Tetragonal LuAlH4F2 from first principles

This crystal was built from LuAlF6 (R-3) by replacing 66.7% of the F by H in an ordered pattern.

HSE06: hybrid DFT (VASP), gave the structure
r2SCAN: meta-GGA DFT (VASP), relaxed for itself
SevenNet-0: machine-learned potential, relaxed for itself

Computing times, on virtual CPUs of a shared AMD EPYC server
Method | k-points | One run
HSE06 (VASP) | 3×3×3 | 8.6 min on 2 CPUs
r2SCAN (VASP) | 6×6×6 | 2.6 min on 2 CPUs
r2SCAN+D4 (VASP) | 6×6×6 | 11 min on 1 CPU
mTASK (VASP) | 6×6×6 | 4.8 min on 1 CPU
DD-r2SCANH (VASP) | 3×3×3 | 4.9 min on 2 CPUs
SevenNet-0 | n/a | under 1 s on 1 CPU
One run is the wall time to compute the 8-atom cell from scratch, at fixed geometry with those k-points, plus any analysis of its bands, orbitals and charges, which differs between methods. One run of DD-r2SCANH (VASP) leaves out the run for its permittivity. Semilocal runs correct the energies, forces and stresses of HSE06 (VASP) for a coarse k-mesh, and a single run's time leaves them out.

The HSE06 k-mesh is coarse, which can put its gap about 0.05 eV off.

The crystal is tetragonal (I4/mmm). Its primitive cell in JSON:
{"lattice_angstrom": [[2.652, 1.5312, 4.3308], [-2.8064, 1.442, 4.4568], [-0.1543, -3.1514, 4.4568]], "species": ["H", "H", "H", "H", "F", "F", "Al", "Lu"], "fractional": [[0.2737, 0.2737, 0.7263], [0.7263, 0.7263, 0.2737], [0.2737, 0.7263, 0.2737], [0.7263, 0.2737, 0.7263], [0.7327, 0.2673, 0.2673], [0.2673, 0.7327, 0.7327], [0.5, 0.5, 0.5], [0.0, 0.0, 0.0]]}

Lu has 2 F at 2.12 and 4 H at 2.05 Å; Al has 2 F at 1.85 and 4 H at 1.70 Å.

Method | Band gap (eV) | Formation energy (eV/atom) | Volume per atom (Å³) | Harmonic-mean electron mass (m_e)
HSE06 | 3.95 | −1.431 | 13.96 | n/a
r2SCAN | 3.06 | −1.480 | 13.76 | 0.701
SevenNet-0 | n/a | −1.309 | 14.13 | n/a

In HSE06 the gap is indirect. mTASK in the program VASP disagrees on the band gap, giving 6.48 eV. The hybrid DD-r2SCANH in the program VASP disagrees on the band gap, giving 5.55 eV.

At 0 K, PBEsol in the program GPAW finds it unstable, with imaginary vibration at the zone centre (down to 263i cm⁻¹).